Relaxed structures: Hf3ZrO8

In Hf3ZrO8, every Hf atom was replaced by Si, Ti, Ge or Nb. Each began in the structure of Hf3ZrO8, and the atoms and the lattice relaxed within its symmetry.

Si3ZrO8 (Cmmm), unstable to distortion according to a learned potential, relaxed in r2SCAN (VASP):
{"group": "Cmmm", "cell": {"a": 5.521, "b": 9.907, "c": 4.389}, "sites": [["O", "4j", 0, 0.1313, 0.5], ["O", "4j", 0, 0.3564, 0.5], ["O", "8p", 0.2132, 0.3766, 0], ["Si", "2b", 0, 0.5, 0], ["Si", "4f", 0.25, 0.25, 0.5], ["Zr", "2a", 0, 0, 0]]}

Si3ZrO8 (Cmmm), unstable to distortion according to a learned potential, relaxed in PBEsol (VASP):
{"group": "Cmmm", "cell": {"a": 5.605, "b": 9.737, "c": 4.216}, "sites": [["O", "4j", 0, 0.1296, 0.5], ["O", "4j", 0, 0.3605, 0.5], ["O", "8p", 0.2149, 0.374, 0], ["Si", "2b", 0, 0.5, 0], ["Si", "4f", 0.25, 0.25, 0.5], ["Zr", "2a", 0, 0, 0]]}

Ti3ZrO8 (Cmmm), unstable to distortion according to a learned potential, relaxed in r2SCAN (VASP):
{"group": "Cmmm", "cell": {"a": 6.866, "b": 9.762, "c": 3.467}, "sites": [["O", "4j", 0, 0.1319, 0.5], ["O", "4j", 0, 0.3778, 0.5], ["O", "8p", 0.241, 0.3722, 0], ["Ti", "2b", 0, 0.5, 0], ["Ti", "4f", 0.25, 0.25, 0.5], ["Zr", "2a", 0, 0, 0]]}

Ti3ZrO8 (Cmmm), unstable to distortion according to a learned potential, relaxed in PBEsol (VASP):
{"group": "Cmmm", "cell": {"a": 6.831, "b": 9.72, "c": 3.454}, "sites": [["O", "4j", 0, 0.1319, 0.5], ["O", "4j", 0, 0.3779, 0.5], ["O", "8p", 0.2407, 0.372, 0], ["Ti", "2b", 0, 0.5, 0], ["Ti", "4f", 0.25, 0.25, 0.5], ["Zr", "2a", 0, 0, 0]]}

Ge3ZrO8 (Cmmm), unstable to distortion according to a learned potential, relaxed in r2SCAN (VASP):
{"group": "Cmmm", "cell": {"a": 7.924, "b": 9.902, "c": 3.03}, "sites": [["Ge", "2b", 0, 0.5, 0], ["Ge", "4f", 0.25, 0.25, 0.5], ["O", "4j", 0, 0.1407, 0.5], ["O", "4j", 0, 0.3817, 0.5], ["O", "8p", 0.2488, 0.3715, 0], ["Zr", "2a", 0, 0, 0]]}

Ge3ZrO8 (Cmmm), unstable to distortion according to a learned potential, relaxed in PBEsol (VASP):
{"group": "Cmmm", "cell": {"a": 7.807, "b": 9.873, "c": 3.069}, "sites": [["Ge", "2b", 0, 0.5, 0], ["Ge", "4f", 0.25, 0.25, 0.5], ["O", "4j", 0, 0.1396, 0.5], ["O", "4j", 0, 0.3804, 0.5], ["O", "8p", 0.2484, 0.3724, 0], ["Zr", "2a", 0, 0, 0]]}

Nb3ZrO8 (Cmmm), relaxed in r2SCAN (VASP):
{"group": "Cmmm", "cell": {"a": 7.082, "b": 9.993, "c": 3.54}, "sites": [["Nb", "2b", 0, 0.5, 0], ["Nb", "4f", 0.25, 0.25, 0.5], ["O", "4j", 0, 0.128, 0.5], ["O", "4j", 0, 0.3753, 0.5], ["O", "8p", 0.245, 0.3734, 0], ["Zr", "2a", 0, 0, 0]]}

Nb3ZrO8 (Cmmm), relaxed in PBEsol (VASP):
{"group": "Cmmm", "cell": {"a": 7.043, "b": 9.94, "c": 3.52}, "sites": [["Nb", "2b", 0, 0.5, 0], ["Nb", "4f", 0.25, 0.25, 0.5], ["O", "4j", 0, 0.1284, 0.5], ["O", "4j", 0, 0.3752, 0.5], ["O", "8p", 0.2446, 0.3732, 0], ["Zr", "2a", 0, 0, 0]]}

Ti3ZrO8 (Cmmm), held on the lattice of Hf3ZrO8, relaxed in r2SCAN (VASP):
{"group": "Cmmm", "cell": {"a": 7.139, "b": 10.097, "c": 3.57}, "sites": [["O", "4j", 0, 0.1313, 0.5], ["O", "4j", 0, 0.3775, 0.5], ["O", "8p", 0.242, 0.3729, 0], ["Ti", "2b", 0, 0.5, 0], ["Ti", "4f", 0.25, 0.25, 0.5], ["Zr", "2a", 0, 0, 0]]}

Ti3ZrO8 (Cmmm), held on the lattice of Hf3ZrO8, relaxed in PBEsol (VASP):
{"group": "Cmmm", "cell": {"a": 7.116, "b": 10.064, "c": 3.558}, "sites": [["O", "4j", 0, 0.1314, 0.5], ["O", "4j", 0, 0.3776, 0.5], ["O", "8p", 0.2419, 0.3729, 0], ["Ti", "2b", 0, 0.5, 0], ["Ti", "4f", 0.25, 0.25, 0.5], ["Zr", "2a", 0, 0, 0]]}
